Computed properties of Sn3SeSTe (C2/c)

Sn3SeSTe was modelled from Pb3S2Te (Immm) by replacing 50% of the S by Se in an ordered pattern, then replacing Pb by Sn.

Method
Structure relaxed by r2SCAN in the program VASP. Relaxed separately: PBEsol (VASP) and the machine-learned potential SevenNet-0.

Computing times, on virtual CPUs of a shared AMD EPYC server
Method | k-points | One run
r2SCAN (VASP) | 4×4×3 | not given
r2SCAN (GPAW) | 4×4×3 | 18 min on 8 CPUs
PBEsol (VASP) | 4×4×3 | not given
SCAN (VASP) | 4×4×3 | not given
MGGAC (VASP) | 4×4×3 | not given
HSE06 (VASP) | 2×2×2 | not given
SevenNet-0 | n/a | under 1 s on 1 CPU
One run is the wall time to compute the 12-atom cell from scratch, at fixed geometry with those k-points, plus any analysis of its bands, orbitals and charges, which differs between methods.

A machine-learned potential finds that this structure, once disturbed, distorts and gains at least 13 meV per atom. The formation energy's elemental references include the S8 molecule.

Properties
Property | Method and value
Formation energy (eV/atom) | r2SCAN gives −0.320, PBEsol gives −0.364, SevenNet-0 gives −0.369
Volume per atom (Å³) | r2SCAN gives 28.03, PBEsol gives 27.04, SevenNet-0 gives 28.47

It has no band gap in r2SCAN.

Stability
At 0 K, SevenNet-0 finds it unstable, with imaginary vibration at the zone centre (down to 82i cm⁻¹).

Structure
The crystal is monoclinic (C2/c). Its primitive cell in extended XYZ format, in Å:
12
Lattice="-2.1394 -3.0516 6.4301 2.1394 3.0516 6.4301 -4.2877 6.1094 0" pbc="T T T"
Se -0.002 3.053 8.538
Se -4.286 3.056 4.323
S -4.286 3.056 8.498
S -0.002 3.053 4.362
Te -2.142 0.002 6.386
Te -2.146 6.108 6.474
Sn 0 0 0
Sn -2.144 3.055 6.43
Sn -2.166 2.968 10.552
Sn 0.022 0.087 4.122
Sn -4.31 6.022 8.738
Sn -2.122 3.142 2.308

Sn has 2 S at 2.95 to 2.98, 2 Se at 2.96 to 3.15 and 2 Te at 3.05 to 3.17 Å.